Crystal record: SrBaRhO4 (I4mm)

SrBaRhO4 was derived from SrPbRhO4 (I4mm; itself made from Sr2RhO4 by substitution) by replacing Pb by Ba.

We optimised the atoms and lattice with plane-wave PBEsol in VASP, keeping the symmetry. We then ran SCAN (VASP) on the result. For comparison we relaxed it with the machine-learned potential MACE-MPA-0.

Computing times, on virtual CPUs of a shared server
Method | k-points | One run
PBEsol (VASP) | 9×9×9 | 3.6 min on 2 CPUs
SCAN (VASP) | 9×9×9 | 9.4 min on 4 CPUs
MACE-MPA-0 | n/a | under 1 s on 1 CPU
One run is the wall time to compute the 7-atom cell from scratch, at fixed geometry with those k-points, plus any analysis of its bands, orbitals and charges, which differs between methods.

The density of states is a broadened average over interpolated bands, and can be 20% or more from the value at the Fermi level itself. PBEsol often misses the gap of magnetic compounds like this one. Bulk SrBaRhO4 was computed with parallel spins. At its relaxed geometry under PBEsol, the lower of two antiparallel starts ends within 15 meV per magnetic atom, so the true order is left open.

The crystal is tetragonal (I4mm). Its primitive cell in extended XYZ format, in Å:
7
Lattice="0 -3.9289 0 -3.9289 0 0 1.9644 -1.9644 -6.4634" pbc="T T T"
O 0 -3.929 -2.005
O -1.964 -1.964 -4.38
O 0 -1.964 -0.097
O -1.964 -3.929 -0.097
Sr -1.964 -1.964 -1.823
Rh -1.964 -1.964 -6.442
Ba 0 -3.929 -4.546

Property | PBEsol | MACE-MPA-0 | SCAN
Formation energy (eV/atom) | −2.042 | −2.053 | n/a
Spin moment per atom (μB) | 0.12 | n/a | 0.00
Volume per atom (Å³) | 14.25 | 15.12 | n/a
Bulk modulus (GPa) | n/a | 99 | n/a
Density of states at E_F (states/eV per atom) | 0.54 | n/a | 0.62

It has no band gap in PBEsol, and the states at the Fermi level are mainly Rh d and O p. With 13×13×13 k-points in place of 9×9×9, PBEsol gives a spin moment per atom of 0.09 μB and a density of states at E_F of 0.59 states/eV per atom.

At 0 K, MACE-MPA-0 finds it unstable, with imaginary vibration in a supercell of 28 atoms (down to 102i cm⁻¹).